Computed properties of Fe2OTe (P21/m)

Fe2OTe was derived from Co2OTe (R-3m; itself made from MnO by substitution) by replacing Co by Fe.

VASP relaxed the cell in PBE, with PBE PAW potentials (O, Fe, Te), a 520 eV cutoff, Gaussian smearing of 0.1 eV.

Computing times, on virtual CPUs of a shared server
Method | k-points | One run
PBE (VASP) | 11×7×7 | 3.9 min on 12 CPUs
One run is the wall time to compute the 8-atom cell from scratch, at fixed geometry with those k-points, plus any analysis of its bands, orbitals and charges, which differs between methods.

An atom moved by 2.0 Å as the cell relaxed, so its bonds may not be those that it was built with. The cell's proportions changed by 90% as it relaxed. A machine-learned potential finds that this structure, once disturbed, distorts and gains at least 58 meV per atom. The density of states is a broadened average over interpolated bands, and can be 20% or more from the value at the Fermi level itself. Bulk Fe2OTe was computed with one antiparallel order, which can lower its symmetry. At its relaxed geometry under PBE, the parallel order ends about 180 meV per magnetic atom higher, and no other order was tried.

The crystal is monoclinic (P21/m). Its primitive cell in extended XYZ format, in Å:
8
Lattice="-1.7686 -3.0633 0 0.078 -0.045 -6.1418 5.5478 -3.2031 2.2742" pbc="T T T"
O 0.541 -0.312 -5.259
O 1.427 -2.866 0.254
Fe 1.771 -1.022 -0.479
Fe 4.914 -2.837 -1.694
Fe 2.602 -3.544 -1.036
Fe 0.197 -2.156 -4.526
Te 4.642 -4.722 0.115
Te 2.874 -1.659 -2.845

Property | PBE
Formation energy (eV/atom) | −0.413
Spin moment per atom (μB) | 0.21
Volume per atom (Å³) | 17.49
Density of states at E_F (states/eV per atom) | 0.70

It has no band gap in PBE, and the states at the Fermi level are mainly Fe d. The machine-learned potential SevenNet-0 has no result, as it relaxes the crystal to another structure.